Cubic Li6AsO5Cl from first principles

The starting structure is that of Li6PO5Cl (F-43m), with P replaced by As.

The geometry is from PBEsol (VASP, 520 eV cutoff) under symmetry constraints. Single-point runs followed with the hybrid HSE06@PBE (GPAW). Values from the machine-learned potential SevenNet-l3i5 and rSCAN (GPAW) follow a separate relaxation.

The crystal is cubic (F-43m). Its primitive cell in POSCAR format:
Li6AsO5Cl
1.0
-2.9662 -2.9662 4.1949
0 -5.9325 0
2.9662 -2.9662 4.1949
Li O Cl As
6 5 1 1
Direct
0.5166 0.9834 0.5166
0.5166 0.9834 0.9834
0.9834 0.9834 0.5166
0.9834 0.5166 0.9834
0.5166 0.5166 0.9834
0.9834 0.5166 0.5166
0.3824 0.3824 0.3824
0.3824 0.3824 0.8527
0.8527 0.3824 0.3824
0.3824 0.8527 0.3824
0.75 0.75 0.75
0 0 0
0.5 0.5 0.5

Li has 2 Cl at 2.97 and 3 O at 1.93 to 1.96 Å; As has 4 O at 1.71 Å.

At 0 K, PBEsol finds it unstable, with imaginary vibration at the zone centre (down to 103i cm⁻¹).

Property | PBEsol | HSE06@PBE | SevenNet-l3i5 | rSCAN
Band gap (eV) | 3.79 | 5.66 | n/a | 4.59
Formation energy (eV/atom) | −1.929 | n/a | −1.871 | −2.007
Volume per atom (Å³) | 11.36 | n/a | 11.92 | 11.47
Harmonic-mean electron mass (m_e) | 0.554 | n/a | n/a | 0.556
Mean electronic permittivity | 2.93 | n/a | n/a | n/a
Highest TO phonon at Γ (cm⁻¹) | 812 | n/a | 790 | n/a

In PBEsol the gap is direct; the valence edge is mainly O p and Cl p; the conduction edge is mainly O p, As s and O s.

Computing times, on virtual CPUs of a shared server
Method | k-points | One run
PBEsol (VASP) | 5×5×5 | not given
rSCAN (GPAW) | 5×5×5 | 3.5 min on 2 CPUs
HSE06@PBE (GPAW) | 3×3×3 | 75 s on 2 CPUs
SevenNet-l3i5 | n/a | under 1 s on 1 CPU
One run is the wall time to compute the 13-atom cell from scratch, at fixed geometry with those k-points, plus any analysis of its bands, orbitals and charges, which differs between methods.